Relaxed structures: Hf3Rh4In

One point defect at a time was put into Hf3Rh4In: In vacancy; O interstitial. The perfect cell has 32 atoms. Its lattice was held, and the atoms relaxed.

A neutral In vacancy in Hf3Rh4In (R-3m), 32-atom cell, relaxed in r2SCAN:
{"group": "R-3m", "cell": {"a": 9.152, "c": 22.647}, "sites": [["Hf", "3b", 0, 0, 0.5], ["Hf", "6c", 0, 0, 0.2534], ["Hf", "9d", 0, 0.5, 0.5], ["Hf", "18h", 0.0081, 0.504, 0.7444], ["In", "9e", 0, 0.5, 0], ["Rh", "6c", 0, 0, 0.1308], ["Rh", "6c", 0, 0, 0.3829], ["Rh", "18h", 0.0025, 0.5012, 0.1291], ["Rh", "18h", 0.0047, 0.5024, 0.3814]]}

A neutral In vacancy in Hf3Rh4In (R-3m), 32-atom cell, relaxed in PBEsol:
{"group": "R-3m", "cell": {"a": 9.103, "c": 22.505}, "sites": [["Hf", "3b", 0, 0, 0.5], ["Hf", "6c", 0, 0, 0.2535], ["Hf", "9d", 0, 0.5, 0.5], ["Hf", "18h", 0.008, 0.504, 0.7444], ["In", "9e", 0, 0.5, 0], ["Rh", "6c", 0, 0, 0.1306], ["Rh", "6c", 0, 0, 0.3826], ["Rh", "18h", 0.0024, 0.5012, 0.1291], ["Rh", "18h", 0.0037, 0.5019, 0.3811]]}

A neutral O interstitial in Hf3Rh4In (R-3m), 32-atom cell, relaxed in r2SCAN:
{"group": "C2/m", "cell": {"a": 15.852, "b": 9.152, "c": 9.215, "beta": 124.99}, "sites": [["Hf", "4g", 0, 0.2561, 0], ["Hf", "4i", 0.0025, 0.5, 0.2515], ["Hf", "4i", 0.0033, 0, 0.2591], ["Hf", "4i", 0.2467, 0, 0.002], ["Hf", "8j", 0.2431, 0.2512, 0.735], ["In", "4h", 0, 0.2527, 0.5], ["In", "4i", 0.2498, 0, 0.4946], ["O", "2b", 0, 0.5, 0], ["Rh", "4i", 0.1194, 0, 0.1154], ["Rh", "4i", 0.1214, 0, 0.6292], ["Rh", "4i", 0.1258, 0.5, 0.6427], ["Rh", "4i", 0.1622, 0.5, 0.1505], ["Rh", "8j", 0.1157, 0.2467, 0.3525], ["Rh", "8j", 0.1277, 0.2468, 0.8854]]}

A neutral O interstitial in Hf3Rh4In (R-3m), 32-atom cell, relaxed in PBEsol:
{"group": "C2/m", "cell": {"a": 15.767, "b": 9.103, "c": 9.159, "beta": 125.01}, "sites": [["Hf", "4g", 0, 0.2562, 0], ["Hf", "4i", 0.0026, 0.5, 0.251], ["Hf", "4i", 0.0031, 0, 0.2586], ["Hf", "4i", 0.247, 0, 0.0026], ["Hf", "8j", 0.243, 0.2517, 0.7353], ["In", "4h", 0, 0.2522, 0.5], ["In", "4i", 0.2499, 0, 0.4941], ["O", "2b", 0, 0.5, 0], ["Rh", "4i", 0.1191, 0, 0.1153], ["Rh", "4i", 0.1216, 0, 0.6289], ["Rh", "4i", 0.1243, 0.5, 0.6396], ["Rh", "4i", 0.1621, 0.5, 0.1514], ["Rh", "8j", 0.1169, 0.2466, 0.3545], ["Rh", "8j", 0.1278, 0.2469, 0.8855]]}
